Trigonal PdCo2InSb from first principles

This crystal was built from PdNi2InSb (P3m1; itself made from Ni3InSb by substitution) by replacing Ni by Co.

How was it computed?
Structure relaxed by PBEsol in our DFT code. Relaxed separately: the hybrid HSE06 (our DFT code), the machine-learned potential MACE-MPA-0 and r2SCAN (our DFT code).

Computing times, on virtual CPUs of a shared AMD EPYC server
Method | k-points | One run
PBEsol (our DFT code) | 10×10×7 | 34 s on 1 CPU
r2SCAN (our DFT code) | 10×10×7 | 28 s on 1 CPU
MS-PBEl (VASP) | 10×10×7 | not given
HSE06 (our DFT code) | 8×8×6 | 87 s on 4 CPUs
RPA@r2SCAN (VASP) | n/a | not given
MACE-MPA-0 | n/a | under 1 s on 1 CPU
PBEsol+DMFT (w2dynamics) | 12×12×8 | not given
One run is the wall time to compute the 5-atom cell from scratch, at fixed geometry with those k-points, plus any analysis of its bands, orbitals and charges, which differs between methods. The RPA's time for a cell covers about twenty starts of its program, on the primitive cell and several k-meshes, which count as one run. DMFT's k-points and times are for primitive cells, which can have fewer atoms, and one run covers its bands and all the iterations of its loop.

The properties listed below are for a state with no moment on Co. HSE06 tends to make a metal's bands too wide and its moments too large, so a GGA is often nearer to measurement. The density of states is a broadened average over interpolated bands, and can be 20% or more from the value at the Fermi level itself.

Where are the atoms?
The crystal is trigonal (P3m1). Its primitive cell in fractional coordinates:
a, b, c = 4.151, 4.151, 5.322 Å; α, β, γ = 90°, 90°, 120°
Co 0 0 0.7268
Co 0.6667 0.3333 0.4941
Pd 0 0 0.2383
In 0.6667 0.3333 0.9911
Sb 0.3333 0.6667 0.5498

What does the calculation predict?
Formation energy (eV/atom): PBEsol gives −0.092, HSE06 gives 0.128, MACE-MPA-0 gives −0.086, r2SCAN gives 0.036
Volume per atom (Å³): PBEsol gives 15.89, HSE06 gives 16.08, MACE-MPA-0 gives 16.50, r2SCAN gives 16.15
Bulk modulus (GPa): PBEsol gives 148, HSE06 gives 136, MACE-MPA-0 gives 119, r2SCAN gives 141
Density of states at E_F (states/eV per atom): PBEsol gives 0.76, HSE06 gives 0.37, r2SCAN gives 0.67
Shear modulus (GPa): PBEsol gives 58, HSE06 gives 57, MACE-MPA-0 gives 48, r2SCAN gives 56
Debye temperature from elasticity (K): PBEsol gives 325, HSE06 gives 323, MACE-MPA-0 gives 297, r2SCAN gives 321

It has no band gap in PBEsol, and the states at the Fermi level are mainly Co d. It has none in HSE06 either. Dynamical mean-field theory (PBEsol+DMFT in w2dynamics; U = 7.3 eV and J = 0.88 eV on Co d; U = 5.1 eV and J = 0.7 eV on Pd d; a static U of 2 eV on Sb p) describes the paramagnet at 600 K. Such results depend on U and J, and some true Mott insulators stay metals. The paramagnet is a Fermi liquid. It has a mass enhancement of 1.5 and no large unscreened d moment.

What is known of its stability?
At 0 K, PBEsol finds no imaginary vibration at the zone centre. The RPA's numerical error is about 5 meV per atom in a crystal with a clear gap and 15 in one without, or at times three times that, so it doesn't resolve smaller differences. Its formation energies count from magnetic elements whose own energies can be 0.1 to 0.2 eV per atom off. In RPA@r2SCAN (VASP), at the PBEsol geometry and so with some strain energy, this crystal's formation energy from the elements is −0.056 eV/atom.